Relaxed structures: GaAlBi2

One point defect at a time was put into GaAlBi2: Al vacancy; Bi-on-Ga antisite; Al interstitial. The perfect cell has 36 atoms. Its lattice was held, and the atoms relaxed.

A neutral Al vacancy in GaAlBi2 (P3m1), 36-atom cell, relaxed in PBEsol:
{"group": "R3m", "cell": {"a": 13.416, "c": 22.071}, "sites": [["Al", "3a", 0, 0, 0.1662], ["Al", "3a", 0, 0, 0.5002], ["Al", "18c", 0.0083, 0.337, 0.5015], ["Bi", "3a", 0, 0, 0.0409], ["Bi", "3a", 0, 0, 0.3746], ["Bi", "3a", 0, 0, 0.7286], ["Bi", "9b", 0.1912, 0.0956, 0.8693], ["Bi", "9b", 0.2214, 0.4428, 0.8744], ["Bi", "9b", 0.2215, 0.1108, 0.5437], ["Bi", "18c", 0.0005, 0.3349, 0.375], ["Ga", "9b", 0.2106, 0.1053, 0.6689], ["Ga", "9b", 0.2219, 0.4438, 0.999], ["Ga", "9b", 0.222, 0.4439, 0.6603]]}

A neutral Bi-on-Ga antisite in GaAlBi2 (P3m1), 36-atom cell, relaxed in PBEsol:
{"group": "R3m", "cell": {"a": 13.416, "c": 22.071}, "sites": [["Al", "9b", 0.1069, 0.5534, 0.0544], ["Al", "9b", 0.1088, 0.5544, 0.3924], ["Al", "9b", 0.1106, 0.2213, 0.0546], ["Bi", "3a", 0, 0, 0.0975], ["Bi", "3a", 0, 0, 0.4182], ["Bi", "3a", 0, 0, 0.5572], ["Bi", "3a", 0, 0, 0.7632], ["Bi", "9b", 0.086, 0.543, 0.2694], ["Bi", "9b", 0.1108, 0.5554, 0.93], ["Bi", "9b", 0.1111, 0.5555, 0.5961], ["Bi", "18c", 0.0018, 0.3337, 0.0977], ["Ga", "3a", 0, 0, 0.2223], ["Ga", "3a", 0, 0, 0.8877], ["Ga", "18c", 0.0038, 0.3352, 0.8879]]}

A neutral Al interstitial in GaAlBi2 (P3m1), 36-atom cell, relaxed in PBEsol:
{"group": "R3m", "cell": {"a": 13.416, "c": 22.071}, "sites": [["Al", "3a", 0, 0, 0.5572], ["Al", "9b", 0.2205, 0.4411, 0.2788], ["Al", "9b", 0.221, 0.1105, 0.9425], ["Al", "9b", 0.2215, 0.1108, 0.2779], ["Bi", "9b", 0.1089, 0.5545, 0.3197], ["Bi", "9b", 0.1098, 0.2195, 0.3211], ["Bi", "9b", 0.111, 0.222, 0.9847], ["Bi", "9b", 0.2187, 0.4374, 0.1525], ["Bi", "9b", 0.2212, 0.4424, 0.8195], ["Bi", "9b", 0.2215, 0.4429, 0.4848], ["Ga", "9b", 0.1068, 0.2137, 0.1087], ["Ga", "9b", 0.1098, 0.2197, 0.4457], ["Ga", "9b", 0.1102, 0.2204, 0.7779]]}
